Crystal record: KLiZnO2 (P3m1)

The starting structure is a calculated one from the Open Quantum Materials Database.

We optimised the atoms and lattice with plane-wave r2SCAN in VASP, keeping the symmetry. We then ran the hybrid HSE06 (Quantum ESPRESSO) on the result.

Computing times, on virtual CPUs of a shared Intel Xeon server
Method | k-points | One run
r2SCAN (VASP) | 9×9×4 | not given
LAK (VASP) | 9×9×4 | not given
HSE06 (Quantum ESPRESSO) | 5×5×2 | 4.4 min on 6 CPUs
DD-r2SCANH (VASP) | 5×5×2 | not given
One run is the wall time to compute the 5-atom cell from scratch, at fixed geometry with those k-points, plus any analysis of its bands, orbitals and charges, which differs between methods. One run of DD-r2SCANH (VASP) leaves out the run for its permittivity.

A mobility here is the drift mobility that phonons alone allow, with no impurities, defects or alloy disorder; a Hall mobility can be 0.6 to 2 times that. It is from the Boltzmann equation at the r2SCAN geometry, with bands fitted to a separate HSE06 run and spin–orbit coupling added. The phonons and couplings are PBEsol's, as the program for them takes no meta-GGA. The phonons are adjusted to match the speeds of sound and zone-centre vibrations of r2SCAN (VASP), and PBEsol's permittivity is lowered by a rule tuned to measured ones. In tests with r2SCAN the mobility was 0.7 to 1.2 times the highest measured one for the purest crystals (Si, Ge, GaAs and InP). Across 33 crystals this ratio was typically 1.3, as it was with PBEsol, and between 0.8 and 5 in four cases out of five. A change of under about 10% can be numerical.

The crystal is trigonal (P3m1). Its primitive cell in POSCAR format:
KLiZnO2
1.0
3.3493 0 0
-1.6747 2.9006 0
0 0 6.4651
Li O K Zn
1 2 1 1
Direct
0.3333 0.6667 0.3393
0.3333 0.6667 0.6878
0.6667 0.3333 0.2892
0 0 0.0001
0.6667 0.3333 0.5909

Band gap (eV): r2SCAN gives 2.39, HSE06 gives 3.36
Formation energy (eV/atom): r2SCAN gives −1.703
Volume per atom (Å³): r2SCAN gives 12.56
Electron mobility at 300 K (mean over directions), in cm²/(V s): r2SCAN gives 102

In r2SCAN the gap is direct; the valence edge is mainly O p; the conduction edge is mainly Zn s and O s. The hybrid DD-r2SCANH in the program VASP disagrees on the band gap, giving 4.73 eV.

At 0 K, r2SCAN finds no imaginary vibration at the zone centre.